Relaxed structures: In2GaAsSb2

One point defect at a time was put into In2GaAsSb2: Ga-on-As antisite (next to 4 In); In-on-As antisite (next to 2 Ga and 2 In); In vacancy (site 2 of 4). The perfect cell has 24 atoms. Its lattice was held, and the atoms relaxed.

A neutral Ga-on-As antisite (next to 4 In) in In2GaAsSb2 (Pm), 24-atom cell, relaxed in PBE (VASP):
24
Lattice="0 -8.9656 0 7.7839 -4.4828 0.0017 0.0024 4.4828 11.0073" pbc="T T T"
In 7.703 -8.966 0.006
In 7.644 -4.483 0.014
Sb 3.947 -6.751 2.611
Ga 7.724 -4.483 2.629
Sb 3.947 -2.214 2.611
As 0.009 -4.483 2.7
In 2.538 -4.483 3.569
In 2.455 0 3.627
In 6.634 -11.198 3.666
In 6.634 -6.733 3.666
Sb 2.536 -4.483 6.444
Sb 6.571 -6.746 6.514
Sb 6.571 -2.22 6.514
Sb 2.523 0 6.463
Ga 1.32 -6.719 7.357
Ga 1.32 -2.246 7.357
In 5.188 -4.483 7.52
In 5.155 0 7.544
Sb 1.375 -2.261 10.027
Sb 1.375 2.261 10.027
As 5.103 -4.483 10.204
As 5.06 0 10.2
Ga 3.946 -6.718 10.925
Ga 3.946 -2.248 10.925

A neutral In-on-As antisite (next to 2 Ga and 2 In) in In2GaAsSb2 (Pm), 24-atom cell, spin-polarized, relaxed in PBE (VASP):
24
Lattice="0 -8.9656 0 7.7839 -4.4828 0.0017 0.0024 4.4828 11.0073" pbc="T T T"
In 7.728 -8.966 0.032
In 7.754 -4.483 0.08
Sb 3.883 -6.77 2.614
Sb 3.883 -2.196 2.614
As 7.762 -8.966 2.714
As 7.765 -4.483 2.729
In 6.556 -11.208 3.604
In 6.556 -6.723 3.604
In 2.509 -4.483 3.57
In 2.465 0 3.673
Sb 2.523 -4.483 6.446
Sb 6.586 -6.712 6.457
Sb 6.586 -2.254 6.457
Sb 2.498 0 6.5
Ga 1.307 -6.709 7.376
Ga 1.307 -2.257 7.376
In 5.19 0 7.401
In 5.18 -4.483 7.486
Sb 1.414 -2.258 10.056
Sb 1.414 2.258 10.056
As 5.142 -4.483 10.179
In 5.013 0 10.203
Ga 3.993 -6.588 10.947
Ga 3.993 -2.377 10.947

A neutral In vacancy (site 2 of 4) in In2GaAsSb2 (Pm), 24-atom cell, relaxed in PBE (VASP):
23
Lattice="0 -8.9656 0 7.7839 -4.4828 0.0017 0.0024 4.4828 11.0073" pbc="T T T"
Ga 3.97 -11.163 0.034
In 7.725 -8.966 0.046
Ga 3.97 -6.769 0.034
In 7.698 -4.483 0.097
As 7.774 -8.966 2.74
Sb 3.736 -7.097 2.735
Sb 3.736 -1.869 2.735
As 0.157 0 2.78
In 6.519 -11.255 3.541
In 6.519 -6.676 3.541
In 2.587 -4.483 3.51
Sb 2.559 0 6.164
Sb 2.523 -4.483 6.43
Sb 6.584 -6.764 6.461
Sb 6.584 -2.201 6.461
Ga 1.366 -2.168 7.309
Ga 1.366 2.168 7.309
In 5.205 -4.483 7.492
In 5.093 0 7.567
Sb 1.416 -2.252 10.025
Sb 1.416 2.252 10.025
As 5.134 -4.483 10.192
As 5.08 0 10.287
